Relaxed structures: CsMg4PAs2

Biaxial strain was applied to CsMg4PAs2 in the (100) plane. Positive strain is tensile. Indices refer to the conventional cell of the ordered crystal (P4/mmm). The atoms and the rest of the lattice relaxed, so that the only stress is the imposed one.

CsMg4PAs2 (P4/mmm), relaxed in r2SCAN+SOC (our DFT code):
{"group": "P4/mmm", "cell": {"a": 4.434, "c": 10.726}, "sites": [["As", "2h", 0.5, 0.5, 0.2231], ["Cs", "1a", 0, 0, 0], ["Mg", "4i", 0, 0.5, 0.3485], ["P", "1b", 0, 0, 0.5]]}

CsMg4PAs2 (P4/mmm), -2% biaxial strain in the (100) plane, relaxed in r2SCAN (our DFT code):
{"group": "Pmmm", "cell": {"a": 4.345, "b": 4.462, "c": 10.513}, "sites": [["As", "2t", 0.5, 0.5, 0.2183], ["Cs", "1a", 0, 0, 0], ["Mg", "2r", 0, 0.5, 0.348], ["Mg", "2s", 0.5, 0, 0.3452], ["P", "1c", 0, 0, 0.5]]}

CsMg4PAs2 (P4/mmm), -2% biaxial strain in the (100) plane, relaxed in PBEsol (our DFT code):
{"group": "Pmmm", "cell": {"a": 4.325, "b": 4.444, "c": 10.328}, "sites": [["As", "2t", 0.5, 0.5, 0.2106], ["Cs", "1a", 0, 0, 0], ["Mg", "2r", 0, 0.5, 0.3458], ["Mg", "2s", 0.5, 0, 0.3427], ["P", "1c", 0, 0, 0.5]]}

CsMg4PAs2 (P4/mmm), -2% biaxial strain in the (100) plane, relaxed in LDA (VASP):
{"group": "Pmmm", "cell": {"a": 4.281, "b": 4.401, "c": 10.16}, "sites": [["As", "2t", 0.5, 0.5, 0.2082], ["Cs", "1a", 0, 0, 0], ["Mg", "2r", 0, 0.5, 0.3448], ["Mg", "2s", 0.5, 0, 0.3415], ["P", "1c", 0, 0, 0.5]]}

CsMg4PAs2 (P4/mmm), -2% biaxial strain in the (100) plane, relaxed in vdW-DF3-opt1 (Quantum ESPRESSO):
{"group": "Pmmm", "cell": {"a": 4.321, "b": 4.442, "c": 10.314}, "sites": [["As", "2t", 0.5, 0.5, 0.2098], ["Cs", "1a", 0, 0, 0], ["Mg", "2r", 0, 0.5, 0.3454], ["Mg", "2s", 0.5, 0, 0.3423], ["P", "1c", 0, 0, 0.5]]}

CsMg4PAs2 (P4/mmm), -2% biaxial strain in the (100) plane, relaxed in r2SCAN+SOC (our DFT code):
{"group": "Pmmm", "cell": {"a": 4.345, "b": 4.462, "c": 10.512}, "sites": [["As", "2t", 0.5, 0.5, 0.2182], ["Cs", "1a", 0, 0, 0], ["Mg", "2r", 0, 0.5, 0.348], ["Mg", "2s", 0.5, 0, 0.3451], ["P", "1c", 0, 0, 0.5]]}

CsMg4PAs2 (P4/mmm), -2% biaxial strain in the (100) plane, relaxed in HSE06 (our DFT code):
{"group": "Pmmm", "cell": {"a": 4.345, "b": 4.461, "c": 10.54}, "sites": [["As", "2t", 0.5, 0.5, 0.2178], ["Cs", "1a", 0, 0, 0], ["Mg", "2r", 0, 0.5, 0.3483], ["Mg", "2s", 0.5, 0, 0.3454], ["P", "1c", 0, 0, 0.5]]}

CsMg4PAs2 (P4/mmm), -1% biaxial strain in the (100) plane, relaxed in r2SCAN (our DFT code):
{"group": "Pmmm", "cell": {"a": 4.389, "b": 4.447, "c": 10.62}, "sites": [["As", "2t", 0.5, 0.5, 0.2207], ["Cs", "1a", 0, 0, 0], ["Mg", "2r", 0, 0.5, 0.3482], ["Mg", "2s", 0.5, 0, 0.3469], ["P", "1c", 0, 0, 0.5]]}

CsMg4PAs2 (P4/mmm), -1% biaxial strain in the (100) plane, relaxed in PBEsol (our DFT code):
{"group": "Pmmm", "cell": {"a": 4.369, "b": 4.428, "c": 10.434}, "sites": [["As", "2t", 0.5, 0.5, 0.2131], ["Cs", "1a", 0, 0, 0], ["Mg", "2r", 0, 0.5, 0.346], ["Mg", "2s", 0.5, 0, 0.3445], ["P", "1c", 0, 0, 0.5]]}

CsMg4PAs2 (P4/mmm), -1% biaxial strain in the (100) plane, relaxed in LDA (VASP):
{"group": "Pmmm", "cell": {"a": 4.325, "b": 4.384, "c": 10.264}, "sites": [["As", "2t", 0.5, 0.5, 0.2106], ["Cs", "1a", 0, 0, 0], ["Mg", "2r", 0, 0.5, 0.3449], ["Mg", "2s", 0.5, 0, 0.3433], ["P", "1c", 0, 0, 0.5]]}

CsMg4PAs2 (P4/mmm), -1% biaxial strain in the (100) plane, relaxed in vdW-DF3-opt1 (Quantum ESPRESSO):
{"group": "Pmmm", "cell": {"a": 4.366, "b": 4.425, "c": 10.419}, "sites": [["As", "2t", 0.5, 0.5, 0.2122], ["Cs", "1a", 0, 0, 0], ["Mg", "2r", 0, 0.5, 0.3456], ["Mg", "2s", 0.5, 0, 0.3441], ["P", "1c", 0, 0, 0.5]]}

CsMg4PAs2 (P4/mmm), -1% biaxial strain in the (100) plane, relaxed in r2SCAN+SOC (our DFT code):
{"group": "Pmmm", "cell": {"a": 4.389, "b": 4.447, "c": 10.619}, "sites": [["As", "2t", 0.5, 0.5, 0.2207], ["Cs", "1a", 0, 0, 0], ["Mg", "2r", 0, 0.5, 0.3482], ["Mg", "2s", 0.5, 0, 0.3469], ["P", "1c", 0, 0, 0.5]]}

CsMg4PAs2 (P4/mmm), -1% biaxial strain in the (100) plane, relaxed in HSE06 (our DFT code):
{"group": "Pmmm", "cell": {"a": 4.389, "b": 4.447, "c": 10.647}, "sites": [["As", "2t", 0.5, 0.5, 0.2203], ["Cs", "1a", 0, 0, 0], ["Mg", "2r", 0, 0.5, 0.3485], ["Mg", "2s", 0.5, 0, 0.3472], ["P", "1c", 0, 0, 0.5]]}

CsMg4PAs2 (P4/mmm), +1% biaxial strain in the (100) plane, relaxed in r2SCAN (our DFT code):
{"group": "Pmmm", "cell": {"a": 4.421, "b": 4.478, "c": 10.835}, "sites": [["As", "2t", 0.5, 0.5, 0.2256], ["Cs", "1a", 0, 0, 0], ["Mg", "2r", 0, 0.5, 0.3501], ["Mg", "2s", 0.5, 0, 0.349], ["P", "1c", 0, 0, 0.5]]}

CsMg4PAs2 (P4/mmm), +1% biaxial strain in the (100) plane, relaxed in PBEsol (our DFT code):
{"group": "Pmmm", "cell": {"a": 4.4, "b": 4.458, "c": 10.645}, "sites": [["As", "2t", 0.5, 0.5, 0.2182], ["Cs", "1a", 0, 0, 0], ["Mg", "2r", 0, 0.5, 0.348], ["Mg", "2s", 0.5, 0, 0.3467], ["P", "1c", 0, 0, 0.5]]}

CsMg4PAs2 (P4/mmm), +1% biaxial strain in the (100) plane, relaxed in LDA (VASP):
{"group": "Pmmm", "cell": {"a": 4.354, "b": 4.412, "c": 10.471}, "sites": [["As", "2t", 0.5, 0.5, 0.2155], ["Cs", "1a", 0, 0, 0], ["Mg", "2r", 0, 0.5, 0.3468], ["Mg", "2s", 0.5, 0, 0.3453], ["P", "1c", 0, 0, 0.5]]}

CsMg4PAs2 (P4/mmm), +1% biaxial strain in the (100) plane, relaxed in vdW-DF3-opt1 (Quantum ESPRESSO):
{"group": "Pmmm", "cell": {"a": 4.395, "b": 4.454, "c": 10.63}, "sites": [["As", "2t", 0.5, 0.5, 0.217], ["Cs", "1a", 0, 0, 0], ["Mg", "2r", 0, 0.5, 0.3474], ["Mg", "2s", 0.5, 0, 0.3461], ["P", "1c", 0, 0, 0.5]]}

CsMg4PAs2 (P4/mmm), +1% biaxial strain in the (100) plane, relaxed in r2SCAN+SOC (our DFT code):
{"group": "Pmmm", "cell": {"a": 4.421, "b": 4.478, "c": 10.834}, "sites": [["As", "2t", 0.5, 0.5, 0.2255], ["Cs", "1a", 0, 0, 0], ["Mg", "2r", 0, 0.5, 0.3501], ["Mg", "2s", 0.5, 0, 0.3489], ["P", "1c", 0, 0, 0.5]]}

CsMg4PAs2 (P4/mmm), +1% biaxial strain in the (100) plane, relaxed in HSE06 (our DFT code):
{"group": "Pmmm", "cell": {"a": 4.421, "b": 4.478, "c": 10.863}, "sites": [["As", "2t", 0.5, 0.5, 0.2253], ["Cs", "1a", 0, 0, 0], ["Mg", "2r", 0, 0.5, 0.3505], ["Mg", "2s", 0.5, 0, 0.3494], ["P", "1c", 0, 0, 0.5]]}

CsMg4PAs2 (P4/mmm), +2% biaxial strain in the (100) plane, relaxed in r2SCAN (our DFT code):
{"group": "Pmmm", "cell": {"a": 4.41, "b": 4.522, "c": 10.942}, "sites": [["As", "2t", 0.5, 0.5, 0.228], ["Cs", "1a", 0, 0, 0], ["Mg", "2r", 0, 0.5, 0.3517], ["Mg", "2s", 0.5, 0, 0.3495], ["P", "1c", 0, 0, 0.5]]}

CsMg4PAs2 (P4/mmm), +2% biaxial strain in the (100) plane, relaxed in PBEsol (our DFT code):
{"group": "Pmmm", "cell": {"a": 4.388, "b": 4.502, "c": 10.75}, "sites": [["As", "2t", 0.5, 0.5, 0.2208], ["Cs", "1a", 0, 0, 0], ["Mg", "2r", 0, 0.5, 0.3497], ["Mg", "2s", 0.5, 0, 0.3471], ["P", "1c", 0, 0, 0.5]]}

CsMg4PAs2 (P4/mmm), +2% biaxial strain in the (100) plane, relaxed in LDA (VASP):
{"group": "Pmmm", "cell": {"a": 4.34, "b": 4.456, "c": 10.575}, "sites": [["As", "2t", 0.5, 0.5, 0.218], ["Cs", "1a", 0, 0, 0], ["Mg", "2r", 0, 0.5, 0.3485], ["Mg", "2s", 0.5, 0, 0.3457], ["P", "1c", 0, 0, 0.5]]}

CsMg4PAs2 (P4/mmm), +2% biaxial strain in the (100) plane, relaxed in vdW-DF3-opt1 (Quantum ESPRESSO):
{"group": "Pmmm", "cell": {"a": 4.382, "b": 4.498, "c": 10.735}, "sites": [["As", "2t", 0.5, 0.5, 0.2194], ["Cs", "1a", 0, 0, 0], ["Mg", "2r", 0, 0.5, 0.349], ["Mg", "2s", 0.5, 0, 0.3465], ["P", "1c", 0, 0, 0.5]]}

CsMg4PAs2 (P4/mmm), +2% biaxial strain in the (100) plane, relaxed in r2SCAN+SOC (our DFT code):
{"group": "Pmmm", "cell": {"a": 4.41, "b": 4.522, "c": 10.941}, "sites": [["As", "2t", 0.5, 0.5, 0.228], ["Cs", "1a", 0, 0, 0], ["Mg", "2r", 0, 0.5, 0.3517], ["Mg", "2s", 0.5, 0, 0.3494], ["P", "1c", 0, 0, 0.5]]}

CsMg4PAs2 (P4/mmm), +2% biaxial strain in the (100) plane, relaxed in HSE06 (our DFT code):
{"group": "Pmmm", "cell": {"a": 4.41, "b": 4.522, "c": 10.97}, "sites": [["As", "2t", 0.5, 0.5, 0.2278], ["Cs", "1a", 0, 0, 0], ["Mg", "2r", 0, 0.5, 0.3521], ["Mg", "2s", 0.5, 0, 0.3499], ["P", "1c", 0, 0, 0.5]]}

CsMg4PAs2 (P4/mmm), +2% biaxial strain in the (100) plane, other dimensions held, relaxed in r2SCAN (our DFT code):
{"group": "Pmmm", "cell": {"a": 4.434, "b": 4.522, "c": 10.942}, "sites": [["As", "2t", 0.5, 0.5, 0.2286], ["Cs", "1a", 0, 0, 0], ["Mg", "2r", 0, 0.5, 0.3515], ["Mg", "2s", 0.5, 0, 0.3498], ["P", "1c", 0, 0, 0.5]]}

CsMg4PAs2 (P4/mmm), +2% biaxial strain in the (100) plane, other dimensions held, relaxed in PBEsol (our DFT code):
{"group": "Pmmm", "cell": {"a": 4.413, "b": 4.502, "c": 10.75}, "sites": [["As", "2t", 0.5, 0.5, 0.2214], ["Cs", "1a", 0, 0, 0], ["Mg", "2r", 0, 0.5, 0.3495], ["Mg", "2s", 0.5, 0, 0.3476], ["P", "1c", 0, 0, 0.5]]}

CsMg4PAs2 (P4/mmm), +2% biaxial strain in the (100) plane, other dimensions held, relaxed in LDA (VASP):
{"group": "Pmmm", "cell": {"a": 4.368, "b": 4.456, "c": 10.575}, "sites": [["As", "2t", 0.5, 0.5, 0.2188], ["Cs", "1a", 0, 0, 0], ["Mg", "2r", 0, 0.5, 0.3483], ["Mg", "2s", 0.5, 0, 0.3463], ["P", "1c", 0, 0, 0.5]]}

CsMg4PAs2 (P4/mmm), +2% biaxial strain in the (100) plane, other dimensions held, relaxed in vdW-DF3-opt1 (Quantum ESPRESSO):
{"group": "Pmmm", "cell": {"a": 4.41, "b": 4.498, "c": 10.735}, "sites": [["As", "2t", 0.5, 0.5, 0.2201], ["Cs", "1a", 0, 0, 0], ["Mg", "2r", 0, 0.5, 0.3488], ["Mg", "2s", 0.5, 0, 0.347], ["P", "1c", 0, 0, 0.5]]}

CsMg4PAs2 (P4/mmm), +2% biaxial strain in the (100) plane, other dimensions held, relaxed in r2SCAN+SOC (our DFT code):
{"group": "Pmmm", "cell": {"a": 4.434, "b": 4.522, "c": 10.941}, "sites": [["As", "2t", 0.5, 0.5, 0.2286], ["Cs", "1a", 0, 0, 0], ["Mg", "2r", 0, 0.5, 0.3515], ["Mg", "2s", 0.5, 0, 0.3498], ["P", "1c", 0, 0, 0.5]]}

CsMg4PAs2 (P4/mmm), +2% biaxial strain in the (100) plane, other dimensions held, relaxed in HSE06 (our DFT code):
{"group": "Pmmm", "cell": {"a": 4.433, "b": 4.522, "c": 10.97}, "sites": [["As", "2t", 0.5, 0.5, 0.2284], ["Cs", "1a", 0, 0, 0], ["Mg", "2r", 0, 0.5, 0.352], ["Mg", "2s", 0.5, 0, 0.3503], ["P", "1c", 0, 0, 0.5]]}
